Orthorhombic Li8Eu2Nd5Si10 from first principles

The starting structure is that of Li8Nd7Ge10 (Cmmm), with the Nd on one of its sites replaced by Eu, and Ge replaced by Si.

Method
VASP relaxed the atoms and the lattice in PBE+U, with PBE PAW potentials (Li_sv, Si, Nd_3, Eu), a 520 eV cutoff, Gaussian smearing of 0.1 eV, U = 6 eV on Eu f and 6×4×4 k-points along the computed cell's own vectors. The spins are collinear and spin–orbit coupling is left out, so no moment has an orbital part. An atom's moment is the part within a sphere round it, so the atoms' moments needn't add up to the cell's. In a test, a search of spin orders like the one below ended with antiparallel spins for three in four known antiferromagnets, and with parallel ones for seven in eight ferromagnets.

Computing times, on virtual CPUs of a shared server
Method | k-points | Work | Runs | Total CPU time
PBE+U (VASP) | 6×4×4 | 1 cell of 25 atoms, relaxed | 5 | 26 h
A total includes any relaxation, mostly from another method's geometry, and further runs for band edges, spin states, other properties or references, whose cells and meshes can differ.

The 4f electrons of Nd are frozen in the core, as in Nd³⁺, so no computed moment includes theirs. By Hund's rules the free ion has 3.27 μB, from spin and orbit together, and a crystal's field can lower that. The PBE+U formation energy is against the pure elements, each relaxed by the same method, and has no fitted corrections. In a test on known compounds, such values lay typically 0.05 eV per atom from measured enthalpies, and over 0.18 in one case of ten. It doesn't show whether the crystal is stable against other compounds.

Results
Property | Method and value
Net spin moment of the 25-atom cell, without the 4f electrons of Nd | PBE+U gives 0.00 μB
Formation energy | PBE+U gives −0.523 eV/atom
Volume | PBE+U gives 20.26 Å³ per atom

In PBE+U the state given has antiparallel spins that cancel, and no gap or one of under 0.1 eV. Its spins started with sizes of 7 μB on Eu. The crystal was first relaxed from a start with parallel spins, and one other pattern of signs was then tried at that geometry. That lay 2 meV per atom of Eu below the first state, so it was relaxed in its turn and is the one given. The first had parallel spins, with a net moment of 14.02 μB for this cell. So small a difference leaves the true order open. The relaxation kept the symmetry of the atoms and their starting spins. Any distortions of under 0.02 Å were then averaged out.

Structure
The crystal is orthorhombic (Cmmm). Its 25-atom cell in JSON:
{"lattice_angstrom": [[0.0, 0.0, -4.4232], [-6.8538, 0.0, 0.0], [-3.4269, 16.7049, 0.0]], "species": ["Li", "Li", "Li", "Li", "Li", "Li", "Li", "Li", "Si", "Si", "Si", "Si", "Si", "Si", "Si", "Si", "Si", "Si", "Nd", "Nd", "Nd", "Nd", "Nd", "Eu", "Eu"], "fractional": [[0.5, 0.8844, 0.851], [0.5, 0.1156, 0.149], [0.5, 0.7354, 0.149], [0.5, 0.2646, 0.851], [0.0, 0.8338, 0.7122], [0.0, 0.1662, 0.2878], [0.0, 0.5459, 0.2878], [0.0, 0.4541, 0.7122], [0.0, 0.0461, 0.5641], [0.0, 0.9539, 0.4359], [0.0, 0.6102, 0.4359], [0.0, 0.3898, 0.5641], [0.5, 0.3753, 0.2493], [0.5, 0.6247, 0.7507], [0.0, 0.0935, 0.8131], [0.0, 0.9065, 0.1869], [0.5, 0.6763, 0.0], [0.5, 0.3237, 0.0], [0.5, 0.1609, 0.6783], [0.5, 0.8391, 0.3217], [0.0, 0.4425, 0.115], [0.0, 0.5575, 0.885], [0.0, 0.0, 0.0], [0.5, 0.2806, 0.4388], [0.5, 0.7194, 0.5612]]}

Spin moments in μB, without the 4f electrons of Nd, in the same order of atoms:
PBE+U: 0.00 0.00 0.00 0.00 0.00 0.00 0.00 0.00 0.00 0.00 0.00 0.00 −0.01 0.01 0.00 0.00 0.00 0.00 −0.01 0.01 0.00 0.00 0.00 6.69 −6.69